Computed properties of BaFeNiP2O8 (R3)

BaFeNiP2O8 was derived from BaFe2P2O8 (R-3) by replacing 50% of the Fe by Ni in an ordered pattern.

The geometry is from r2SCAN (VASP, 520 eV cutoff) under symmetry constraints. Values from PBEsol (Quantum ESPRESSO) follow a separate relaxation.

Computing times, on virtual CPUs of a shared AMD EPYC server
Method | k-points | One run
r2SCAN (VASP) | 8×8×8 | not given
PBEsol (Quantum ESPRESSO) | 8×8×8 | 9.2 min on 16 CPUs
HSE06 (VASP) | 5×5×5 | not given
PBEsol+DMFT (w2dynamics) | 8×8×8 | not given
One run is the wall time to compute the 13-atom cell from scratch, at fixed geometry with those k-points, plus any analysis of its bands, orbitals and charges, which differs between methods. DMFT's k-points and times are for primitive cells, which can have fewer atoms, and one run covers its bands and all the iterations of its loop.

The formation energy's elemental references include orthorhombic P. The spins were started parallel, and another order may lie lower. A review of the runs doubts the band gap from HSE06 (VASP), as the run may have ended in a false, metastable or unconverged electronic or spin state.

data_BaFeNiP2O8
_symmetry_space_group_name_H-M 'R3'
_symmetry_Int_Tables_number 146
_cell_length_a 4.833
_cell_length_b 4.833
_cell_length_c 23.376
_cell_angle_alpha 90
_cell_angle_beta 90
_cell_angle_gamma 120
loop_
_atom_site_label
_atom_site_fract_x
_atom_site_fract_y
_atom_site_fract_z
O1 0 0 0.3608
O2 0 0 0.639
O3 0.0266 0.3654 0.2191
O4 0.3182 0.3552 0.1138
P1 0 0 0.4255
P2 0 0 0.5744
Ni1 0 0 0.1699
Fe1 0 0 0.8305
Ba1 0 0 0.001

Formation energy (eV/atom): r2SCAN gives −2.393, PBEsol gives −2.109
Spin moment per atom (μB): r2SCAN gives 0.46, PBEsol gives 0.46
Volume per atom (Å³): r2SCAN gives 12.13, PBEsol gives 12.03

It has no band gap in r2SCAN, and the states at the Fermi level are mainly Fe d and Ni d. Dynamical mean-field theory (PBEsol+DMFT in w2dynamics; U = 7.2 eV and J = 0.82 eV on Fe d; U = 8.9 eV and J = 0.93 eV on Ni d; a static U of 8 eV on O p and 2 eV on P p) describes the paramagnet at 600 K. Such results depend on U and J, and a gap is typically 0.6 eV off. The paramagnet is an insulator, whose states are 89% Ni and Fe d just below the gap and 95% just above. It has a gap of about 4.5 eV and unscreened d moments of up to 3.8 μB.

The measured lattice constant a is 4.83 Å (Blazquez Alcover, 2015; on samples of about this composition whose sites are disordered), while r2SCAN gives 4.833 Å for the parent's cell size. The measured lattice constant c is 23.35 Å (Blazquez Alcover, 2015; on samples of about this composition whose sites are disordered), while r2SCAN gives 23.376 Å for the parent's cell size.

At 0 K, the machine-learned potential CHGNet 0.3.0 finds no imaginary vibration in a supercell of 52 atoms. Its r2SCAN energy of mixing from BaFe2P2O8 and BaNi2P2O8 in the R-3 structure is +31 meV/atom.